Relaxed structures: BaMnZnF6

In BaMnZnF6, every Ba atom was replaced by Ca or Pb. Each began in the structure of BaMnZnF6, and the atoms and the lattice relaxed within its symmetry.

BaMnZnF6 (P312), spin-polarized, relaxed in PBEsol (GPAW):
{"group": "P312", "cell": {"a": 5.488, "c": 5.521}, "sites": [["Ba", "1c", "1/3", "2/3", 0], ["F", "6l", 0.3438, 0.0458, 0.2914], ["Mn", "1b", 0, 0, 0.5], ["Zn", "1f", "2/3", "1/3", 0.5]]}

CaMnZnF6 (P312), spin-polarized, relaxed in PBEsol (GPAW):
{"group": "P312", "cell": {"a": 5.362, "c": 4.86}, "sites": [["Ca", "1c", "1/3", "2/3", 0], ["F", "6l", 0.3445, 0.0183, 0.2711], ["Mn", "1b", 0, 0, 0.5], ["Zn", "1f", "2/3", "1/3", 0.5]]}

CaMnZnF6 (P312), spin-polarized, relaxed in r2SCAN (VASP):
{"group": "P312", "cell": {"a": 5.376, "c": 4.845}, "sites": [["Ca", "1c", "1/3", "2/3", 0], ["F", "6l", 0.3437, 0.0192, 0.2719], ["Mn", "1b", 0, 0, 0.5], ["Zn", "1f", "2/3", "1/3", 0.5]]}

PbMnZnF6 (P312), spin-polarized, relaxed in r2SCAN (VASP):
{"group": "P312", "cell": {"a": 5.468, "c": 5.191}, "sites": [["F", "6l", 0.3432, 0.0355, 0.2842], ["Mn", "1b", 0, 0, 0.5], ["Pb", "1c", "1/3", "2/3", 0], ["Zn", "1f", "2/3", "1/3", 0.5]]}

PbMnZnF6 (P312), held on the lattice of BaMnZnF6, spin-polarized, relaxed in HSE06 (VASP):
{"group": "P312", "cell": {"a": 5.528, "c": 5.536}, "sites": [["F", "6l", 0.343, 0.0302, 0.2937], ["Mn", "1b", 0, 0, 0.5], ["Pb", "1c", "1/3", "2/3", 0], ["Zn", "1f", "2/3", "1/3", 0.5]]}

PbMnZnF6 (P312), held on the lattice of BaMnZnF6, spin-polarized, relaxed in PBEsol (GPAW):
{"group": "P312", "cell": {"a": 5.488, "c": 5.522}, "sites": [["F", "6l", 0.3434, 0.0294, 0.293], ["Mn", "1b", 0, 0, 0.5], ["Pb", "1c", "1/3", "2/3", 0], ["Zn", "1f", "2/3", "1/3", 0.5]]}

PbMnZnF6 (P312), held on the lattice of BaMnZnF6, spin-polarized, relaxed in r2SCAN (VASP):
{"group": "P312", "cell": {"a": 5.486, "c": 5.529}, "sites": [["F", "6l", 0.3434, 0.0308, 0.2934], ["Mn", "1b", 0, 0, 0.5], ["Pb", "1c", "1/3", "2/3", 0], ["Zn", "1f", "2/3", "1/3", 0.5]]}
